Orthorhombic Mn3Fe2Ge3 from first principles

This crystal was modelled from Mn5Si3 (Im-3m) by replacing Si by Ge, then replacing 40% of the Mn by Fe in an ordered pattern.

The geometry is from PBEsol (VASP, 500 eV cutoff) under symmetry constraints. Single-point runs followed with TM (VASP).

Computing times, on virtual CPUs of a shared AMD EPYC server
Method | k-points | One run
PBEsol (VASP) | 9×9×9 | not given
TM (VASP) | 9×9×9 | not given
PBEsol+DMFT (w2dynamics) | 10×10×10 | 12 min on 8 CPUs
One run is the wall time to compute the 8-atom cell from scratch, at fixed geometry with those k-points, plus any analysis of its bands, orbitals and charges, which differs between methods. DMFT's k-points and times are for primitive cells, which can have fewer atoms, and one run covers its bands and all the iterations of its loop.

The formation energy's elemental references include antiferromagnetic fcc Mn. The anisotropy is the energy with the spins across an axis, as a mean over such directions, less that with them along it. Here that axis is the orthorhombic axis of 8.05 Å. It is the spin-orbit part alone, with no dipolar or shape energy, for a perfectly ordered crystal at 0 K, from the magnetic force theorem on a finer k-mesh than the one listed (in the first method, 16×16×16). In tests on 17 metals, PBEsol gave the measured sign for 16, but came within a factor of two for only 10. TM is Tao and Mo's meta-GGA, which comes from an expansion of the density matrix. The spins were started parallel, and another order may lie lower.

Orthorhombic, Fmmm (No. 69), with a = 5.650 Å, b = 8.033 Å, c = 8.046 Å
Ge 8c (0, 1/4, 1/4), 4b (0, 0, 1/2)
Mn 4a (0, 0, 0), 8d (1/4, 0, 1/4)
Fe 8e (1/4, 1/4, 0)

At 0 K, PBEsol in our DFT code finds no imaginary vibration at the zone centre. Its PBEsol energy of mixing from Mn5Ge3 and Fe5Ge3 in the Im-3m structure is −28 meV/atom.

Property | PBEsol | TM
Formation energy (eV/atom) | −0.125 | n/a
Spin moment per atom (μB) | 0.40 | 0.39
Volume per atom (Å³) | 11.41 | n/a
Magnetocrystalline anisotropy (positive for an easy axis), in meV/atom | 0.003 | n/a

It has no band gap in PBEsol, and the states at the Fermi level are mainly Mn d and Fe d. rVV10 in our DFT code disagrees on the formation energy, giving 0.040 eV/atom. r2SCAN in our DFT code has no result, as it relaxes the crystal to another structure. The hybrid HSE06 in our DFT code has no result, as its electronic state failed the program's own checks. Dynamical mean-field theory (PBEsol+DMFT in w2dynamics; U = 6.6 eV and J = 0.82 eV on Fe d; U = 6 eV and J = 0.76 eV on Mn d) describes the paramagnet at 600 K. Such results depend on U and J. The paramagnet is a metal whose carriers scatter off the localised d electrons of Mn, so no mass enhancement is given. It has unscreened d moments of up to 2.7 μB.